Relaxed structures: Pb2ZrHfO6

In Pb2ZrHfO6, a fraction x of the Pb atoms was replaced by Ca. Every composition used one cell of 10 atoms with 2 of these sites, and the atoms and the lattice relaxed.

Pb2ZrHfO6 (R3m), relaxed in r2SCAN (VASP):
{"group": "R3m", "cell": {"a": 5.867, "c": 14.575}, "sites": [["Hf", "3a", 0, 0, 0.5107], ["O", "9b", 0.1737, 0.3474, 0.5782], ["O", "9b", 0.1756, 0.3512, 0.0793], ["Pb", "3a", 0, 0, 0.2861], ["Pb", "3a", 0, 0, 0.7868], ["Zr", "3a", 0, 0, 0.0116]]}

CaPbZrHfO6 (R3m), unstable to distortion according to a learned potential, relaxed in PBE (VASP):
{"group": "R3m", "cell": {"a": 5.852, "c": 14.704}, "sites": [["Ca", "3a", 0, 0, 0.7925], ["Hf", "3a", 0, 0, 0.5101], ["O", "9b", 0.1739, 0.3479, 0.5777], ["O", "9b", 0.1745, 0.349, 0.0794], ["Pb", "3a", 0, 0, 0.2842], ["Zr", "3a", 0, 0, 0.0097]]}
